Relaxed structures: Ag3PO4

A uniaxial stress strained Ag3PO4 along [11-20]. Positive strain is tensile. Indices refer to the conventional cell of the ordered crystal (P-3m1). The atoms and the rest of the lattice relaxed, so that the only stress is the imposed one.

Ag3PO4 (P-3m1), relaxed in HSE06:
{"group": "P-3m1", "cell": {"a": 6.833, "c": 5.748}, "sites": [["Ag", "6i", 0.1518, 0.3037, 0.2439], ["O", "2d", "1/3", "2/3", 0.0545], ["O", "6i", 0.2111, 0.4221, 0.6929], ["P", "2d", "1/3", "2/3", 0.7868]]}

Ag3PO4 (P-3m1), relaxed in PBEsol:
{"group": "P-3m1", "cell": {"a": 6.792, "c": 5.414}, "sites": [["Ag", "6i", 0.1419, 0.2839, 0.2241], ["O", "2d", "1/3", "2/3", 0.065], ["O", "6i", 0.21, 0.4199, 0.6746], ["P", "2d", "1/3", "2/3", 0.7785]]}

Ag3PO4 (P-3m1), relaxed in r2SCAN:
{"group": "P-3m1", "cell": {"a": 6.841, "c": 5.452}, "sites": [["Ag", "6i", 0.1446, 0.2892, 0.2296], ["O", "2d", "1/3", "2/3", 0.0619], ["O", "6i", 0.2112, 0.4223, 0.6788], ["P", "2d", "1/3", "2/3", 0.7789]]}

Ag3PO4 (P-3m1), relaxed in r2SCAN+D4:
{"group": "P-3m1", "cell": {"a": 6.823, "c": 5.391}, "sites": [["Ag", "6i", 0.1444, 0.2887, 0.2283], ["O", "2d", "1/3", "2/3", 0.0634], ["O", "6i", 0.211, 0.422, 0.6764], ["P", "2d", "1/3", "2/3", 0.7774]]}

Ag3PO4 (P-3m1), -0.5% uniaxial strain along [11-20], relaxed in HSE06:
{"group": "C2/m", "cell": {"a": 11.866, "b": 6.799, "c": 5.759, "beta": 90.14}, "sites": [["Ag", "4i", 0.1518, 0, 0.7578], ["Ag", "8j", 0.0764, 0.2277, 0.2444], ["O", "4i", 0.1667, 0.5, 0.0535], ["O", "4i", 0.212, 0, 0.3076], ["O", "8j", 0.1049, 0.316, 0.6927], ["P", "4i", 0.1663, 0.5, 0.7864]]}

Ag3PO4 (P-3m1), -0.5% uniaxial strain along [11-20], relaxed in PBEsol:
{"group": "C2/m", "cell": {"a": 11.795, "b": 6.758, "c": 5.423, "beta": 90.26}, "sites": [["Ag", "4i", 0.1417, 0, 0.7755], ["Ag", "8j", 0.071, 0.2134, 0.2234], ["O", "4i", 0.1669, 0.5, 0.0641], ["O", "4i", 0.2105, 0, 0.3252], ["O", "8j", 0.1047, 0.3144, 0.6739], ["P", "4i", 0.1667, 0.5, 0.778]]}

Ag3PO4 (P-3m1), -0.5% uniaxial strain along [11-20], relaxed in r2SCAN:
{"group": "C2/m", "cell": {"a": 11.88, "b": 6.806, "c": 5.462, "beta": 90.22}, "sites": [["Ag", "4i", 0.1446, 0, 0.7705], ["Ag", "8j", 0.0724, 0.2172, 0.2291], ["O", "4i", 0.1669, 0.5, 0.0607], ["O", "4i", 0.2118, 0, 0.3215], ["O", "8j", 0.1052, 0.3162, 0.678], ["P", "4i", 0.1666, 0.5, 0.7782]]}

Ag3PO4 (P-3m1), -0.5% uniaxial strain along [11-20], relaxed in r2SCAN+D4:
{"group": "C2/m", "cell": {"a": 11.848, "b": 6.789, "c": 5.4, "beta": 90.22}, "sites": [["Ag", "4i", 0.1445, 0, 0.7716], ["Ag", "8j", 0.0722, 0.2168, 0.2278], ["O", "4i", 0.1668, 0.5, 0.0621], ["O", "4i", 0.2116, 0, 0.3238], ["O", "8j", 0.1052, 0.316, 0.6755], ["P", "4i", 0.1666, 0.5, 0.7766]]}

Ag3PO4 (P-3m1), +0.5% uniaxial strain along [11-20], relaxed in HSE06:
{"group": "C2/m", "cell": {"a": 11.808, "b": 6.867, "c": 5.734, "beta": 90.13}, "sites": [["Ag", "4i", 0.1519, 0, 0.2454], ["Ag", "8j", 0.0755, 0.2278, 0.7564], ["O", "4i", 0.1666, 0.5, 0.9445], ["O", "4i", 0.2102, 0, 0.6934], ["O", "8j", 0.1061, 0.3172, 0.3069], ["P", "4i", 0.167, 0.5, 0.2129]]}

Ag3PO4 (P-3m1), +0.5% uniaxial strain along [11-20], relaxed in PBEsol:
{"group": "C2/m", "cell": {"a": 11.73, "b": 6.826, "c": 5.406, "beta": 90.27}, "sites": [["Ag", "4i", 0.1421, 0, 0.2236], ["Ag", "8j", 0.0709, 0.2124, 0.7752], ["O", "4i", 0.1664, 0.5, 0.9338], ["O", "4i", 0.2094, 0, 0.6745], ["O", "8j", 0.1053, 0.3155, 0.3245], ["P", "4i", 0.1666, 0.5, 0.2208]]}

Ag3PO4 (P-3m1), +0.5% uniaxial strain along [11-20], relaxed in r2SCAN:
{"group": "C2/m", "cell": {"a": 11.818, "b": 6.875, "c": 5.442, "beta": 90.23}, "sites": [["Ag", "4i", 0.1445, 0, 0.2294], ["Ag", "8j", 0.0723, 0.2167, 0.7699], ["O", "4i", 0.1665, 0.5, 0.937], ["O", "4i", 0.2106, 0, 0.6787], ["O", "8j", 0.1059, 0.3173, 0.3205], ["P", "4i", 0.1667, 0.5, 0.2205]]}

Ag3PO4 (P-3m1), +0.5% uniaxial strain along [11-20], relaxed in r2SCAN+D4:
{"group": "C2/m", "cell": {"a": 11.787, "b": 6.857, "c": 5.382, "beta": 90.22}, "sites": [["Ag", "4i", 0.1443, 0, 0.228], ["Ag", "8j", 0.0721, 0.2164, 0.771], ["O", "4i", 0.1664, 0.5, 0.9355], ["O", "4i", 0.2104, 0, 0.6767], ["O", "8j", 0.1059, 0.3171, 0.3229], ["P", "4i", 0.1667, 0.5, 0.2219]]}

Ag3PO4 (P-3m1), +1% uniaxial strain along [11-20], relaxed in HSE06:
{"group": "C2/m", "cell": {"a": 11.777, "b": 6.901, "c": 5.724, "beta": 90.27}, "sites": [["Ag", "4i", 0.1522, 0, 0.247], ["Ag", "8j", 0.0751, 0.228, 0.7568], ["O", "4i", 0.1666, 0.5, 0.9436], ["O", "4i", 0.2092, 0, 0.6941], ["O", "8j", 0.1068, 0.3178, 0.3067], ["P", "4i", 0.1674, 0.5, 0.2125]]}

Ag3PO4 (P-3m1), +1% uniaxial strain along [11-20], relaxed in PBEsol:
{"group": "C2/m", "cell": {"a": 11.697, "b": 6.86, "c": 5.398, "beta": 90.55}, "sites": [["Ag", "4i", 0.1424, 0, 0.223], ["Ag", "8j", 0.0707, 0.212, 0.7744], ["O", "4i", 0.1662, 0.5, 0.9329], ["O", "4i", 0.2088, 0, 0.6743], ["O", "8j", 0.1056, 0.3161, 0.3237], ["P", "4i", 0.1666, 0.5, 0.2202]]}

Ag3PO4 (P-3m1), +1% uniaxial strain along [11-20], relaxed in r2SCAN:
{"group": "C2/m", "cell": {"a": 11.786, "b": 6.909, "c": 5.433, "beta": 90.48}, "sites": [["Ag", "4i", 0.1445, 0, 0.2292], ["Ag", "8j", 0.0722, 0.2165, 0.7693], ["O", "4i", 0.1663, 0.5, 0.936], ["O", "4i", 0.2099, 0, 0.6787], ["O", "8j", 0.1062, 0.3179, 0.3197], ["P", "4i", 0.1668, 0.5, 0.2199]]}

Ag3PO4 (P-3m1), +1% uniaxial strain along [11-20], relaxed in r2SCAN+D4:
{"group": "C2/m", "cell": {"a": 11.754, "b": 6.892, "c": 5.373, "beta": 90.48}, "sites": [["Ag", "4i", 0.1442, 0, 0.2279], ["Ag", "8j", 0.0721, 0.2162, 0.7706], ["O", "4i", 0.1663, 0.5, 0.9344], ["O", "4i", 0.2097, 0, 0.6766], ["O", "8j", 0.1062, 0.3177, 0.3221], ["P", "4i", 0.1668, 0.5, 0.2213]]}

Ag3PO4 (P-3m1), +1% uniaxial strain along [11-20], other dimensions held, relaxed in HSE06:
{"group": "C2/m", "cell": {"a": 11.835, "b": 6.901, "c": 5.751, "beta": 90.0}, "sites": [["Ag", "4i", 0.1526, 0, 0.2488], ["Ag", "8j", 0.0755, 0.229, 0.7548], ["O", "4i", 0.1666, 0.5, 0.9433], ["O", "4i", 0.21, 0, 0.6968], ["O", "8j", 0.1065, 0.3178, 0.305], ["P", "4i", 0.1672, 0.5, 0.211]]}

Ag3PO4 (P-3m1), +1% uniaxial strain along [11-20], other dimensions held, relaxed in PBEsol:
{"group": "C2/m", "cell": {"a": 11.763, "b": 6.86, "c": 5.415, "beta": 90.0}, "sites": [["Ag", "4i", 0.1415, 0, 0.2249], ["Ag", "8j", 0.0709, 0.2122, 0.7741], ["O", "4i", 0.1666, 0.5, 0.9318], ["O", "4i", 0.2099, 0, 0.6775], ["O", "8j", 0.1051, 0.3161, 0.3219], ["P", "4i", 0.1665, 0.5, 0.2183]]}

Ag3PO4 (P-3m1), +1% uniaxial strain along [11-20], other dimensions held, relaxed in r2SCAN:
{"group": "C2/m", "cell": {"a": 11.848, "b": 6.909, "c": 5.453, "beta": 90.0}, "sites": [["Ag", "4i", 0.1443, 0, 0.2318], ["Ag", "8j", 0.0722, 0.2169, 0.7688], ["O", "4i", 0.1665, 0.5, 0.9351], ["O", "4i", 0.2107, 0, 0.6823], ["O", "8j", 0.106, 0.3179, 0.3182], ["P", "4i", 0.1667, 0.5, 0.2181]]}

Ag3PO4 (P-3m1), +1% uniaxial strain along [11-20], other dimensions held, relaxed in r2SCAN+D4:
{"group": "C2/m", "cell": {"a": 11.818, "b": 6.892, "c": 5.391, "beta": 90.0}, "sites": [["Ag", "4i", 0.1438, 0, 0.2301], ["Ag", "8j", 0.0722, 0.2166, 0.77], ["O", "4i", 0.1667, 0.5, 0.9336], ["O", "4i", 0.2107, 0, 0.6795], ["O", "8j", 0.1059, 0.3177, 0.3205], ["P", "4i", 0.1667, 0.5, 0.2196]]}
